Computed properties of Ti6C5 (C2/m)

This crystal was built from Hf6C5 (C2/m; itself made from Nb6C5 by substitution) by replacing Hf by Ti.

Structure relaxed by r2SCAN in the program VASP. Also run on that structure: LDA (VASP). Relaxed separately: PBEsol (GPAW) and the machine-learned potential PET-OMAD-S.

Computing times, on virtual CPUs of a shared Intel Xeon server
Method | k-points | One run
r2SCAN (VASP) | 7×7×6 | not given
PBEsol (GPAW) | 7×7×6 | 3.5 min on 4 CPUs
LDA (VASP) | 7×7×6 | not given
rSCAN (VASP) | 7×7×6 | not given
PET-OMAD-S | n/a | under 1 s on 1 CPU
One run is the wall time to compute the 11-atom cell from scratch, at fixed geometry with those k-points, plus any analysis of its bands, orbitals and charges, which differs between methods.

The formation energy's elemental references include diamond-cubic C. The density of states is a broadened average over interpolated bands, and can be 20% or more from the value at the Fermi level itself.

data_Ti6C5
_symmetry_space_group_name_H-M 'C2/m'
_symmetry_Int_Tables_number 12
_cell_length_a 5.323
_cell_length_b 9.191
_cell_length_c 5.318
_cell_angle_alpha 90
_cell_angle_beta 109.6
_cell_angle_gamma 90
loop_
_atom_site_label
_atom_site_fract_x
_atom_site_fract_y
_atom_site_fract_z
C1 0 0.5 0.5
C2 0 0.3331 0
C3 0 0.1665 0.5
Ti1 0.2628 0 0.7366
Ti2 0.2611 0.1753 0.2543

Formation energy (eV/atom): r2SCAN gives −1.041, PBEsol gives −0.914, PET-OMAD-S gives −0.939
Volume per atom (Å³): r2SCAN gives 11.14, PBEsol gives 10.86, PET-OMAD-S gives 10.87
Bulk modulus (GPa): PET-OMAD-S gives 191
Density of states within 0.4 eV of E_F (states/eV per atom): r2SCAN gives 0.28, PBEsol gives 0.30, LDA gives 0.33

It has no band gap in r2SCAN, and the states at the Fermi level are mainly Ti d.

At 0 K, PET-OMAD-S finds no imaginary vibration at the zone centre.